HfZr2CrN4 (C2/m)

This crystal was derived from HfZr2TiN4 (C2/m; itself made from TiN by substitution) by replacing Ti by Cr.

Method
VASP relaxed the cell in r2SCAN, with PBE PAW potentials (N, Cr, Zr_sv, Hf_pv), a 520 eV cutoff, Gaussian smearing of 0.1 eV. A copy was also relaxed with PBEsol (VASP) and the machine-learned potential PET-OMat-S.

Computing times, on virtual CPUs of a shared Intel Xeon server
Method | k-points | One run
r2SCAN (VASP) | 12×12×7 | 6.7 min on 16 CPUs
PBEsol (VASP) | 12×12×7 | 3.7 min on 12 CPUs
SCAN (VASP) | 12×12×7 | 17 min on 12 CPUs
PET-OMat-S | n/a | under 1 s on 1 CPU
One run is the wall time to compute the 8-atom cell from scratch, at fixed geometry with those k-points, plus any analysis of its bands, orbitals and charges, which differs between methods.

r2SCAN tends to overstate a metal's moments. The density of states is a broadened average over interpolated bands, and can be 20% or more from the value at the Fermi level itself. The spins were started parallel, and another order may lie lower.

Structure
The crystal is monoclinic (C2/m). Its primitive cell in JSON:
{"lattice_angstrom": [[-0.8906, -1.5809, -5.2108], [-0.8906, 1.5809, -5.2108], [5.4446, 0.0, -0.0079]], "species": ["N", "N", "N", "N", "Cr", "Zr", "Zr", "Hf"], "fractional": [[0.1171, 0.1171, 0.3641], [0.6149, 0.6149, 0.8789], [0.3851, 0.3851, 0.1211], [0.8829, 0.8829, 0.6359], [0.0, 0.0, 0.0], [0.253, 0.253, 0.7525], [0.747, 0.747, 0.2475], [0.5, 0.5, 0.5]]}

Properties
Property | r2SCAN | PBEsol | PET-OMat-S
Formation energy (eV/atom) | −1.636 | −1.570 | −1.427
Spin moment per atom (μB) | 0.29 | 0.12 | n/a
Volume per atom (Å³) | 11.22 | 10.88 | 11.26
Bulk modulus (GPa) | n/a | n/a | 242
Density of states at E_F (states/eV per atom) | 0.33 | 0.32 | n/a

It has no band gap in r2SCAN, and the states at the Fermi level are mainly Zr d and Cr d.

Stability
At 0 K, PET-OMat-S finds no imaginary vibration in a supercell of 64 atoms.